Computed properties of Ba2CaZnO4 (Cmmm)

Ba2CaZnO4 was modelled from Ca3ZnO4 (Cmmm) by replacing 66.7% of the Ca by Ba in an ordered pattern.

The geometry is from r2SCAN (our DFT code, 500 eV cutoff) under symmetry constraints. Single-point runs followed with G0W0@r2SCAN (VASP). Values from PBEsol (our DFT code) follow a separate relaxation.

Computing times, on virtual CPUs of a shared AMD EPYC server
Method | k-points | One run
r2SCAN (our DFT code) | 5×5×8 | 43 s on 1 CPU
PBEsol (our DFT code) | 5×5×8 | 24 s on 1 CPU
r2SCAN+D4 (our DFT code) | 5×5×8 | 76 s on 1 CPU
HLE17 (VASP) | 5×5×8 | not given
HSE06 (Quantum ESPRESSO) | 3×3×4 | not given
G0W0@r2SCAN (VASP) | 3×3×4 | not given
evGW@r2SCAN (VASP) | 2×2×4 | not given
One run is the wall time to compute the 8-atom cell from scratch, at fixed geometry with those k-points, plus any analysis of its bands, orbitals and charges, which differs between methods.

A machine-learned potential finds that this structure, once disturbed, distorts and gains at least 186 meV per atom. The G0W0@r2SCAN gap is rough, as its basis and k-mesh aren't fully converged.

data_Ba2CaZnO4
_symmetry_space_group_name_H-M 'Cmmm'
_symmetry_Int_Tables_number 65
_cell_length_a 7.181
_cell_length_b 11.386
_cell_length_c 3.432
_cell_angle_alpha 90
_cell_angle_beta 90
_cell_angle_gamma 90
loop_
_atom_site_label
_atom_site_fract_x
_atom_site_fract_y
_atom_site_fract_z
O1 0.304 0 0.5
O2 0 0.1925 0
Ca1 0 0 0
Ba1 0.25 0.25 0.5
Zn1 0 0.5 0

Property | r2SCAN | G0W0@r2SCAN | PBEsol
Band gap (eV) | 1.46 | 2.50 | 0.95
Formation energy (eV/atom) | −2.269 | n/a | −2.139
Volume per atom (Å³) | 17.54 | n/a | 17.13
Harmonic-mean electron mass (m_e) | 0.363 | n/a | 0.326
Harmonic-mean hole mass (m_e) | 1.18 | n/a | 1.09
Mean electronic permittivity | 4.22 | n/a | 4.73

In r2SCAN the gap is indirect; the valence edge is mainly O p. evGW@r2SCAN tends to overestimate gaps. The self-consistent evGW@r2SCAN in the program VASP gives a band gap of 2.91 eV. HLE17 in the program VASP disagrees on the harmonic-mean electron mass, giving 0.457 m_e.

At 0 K, r2SCAN finds it unstable, with imaginary vibration at the zone centre (down to 240i cm⁻¹).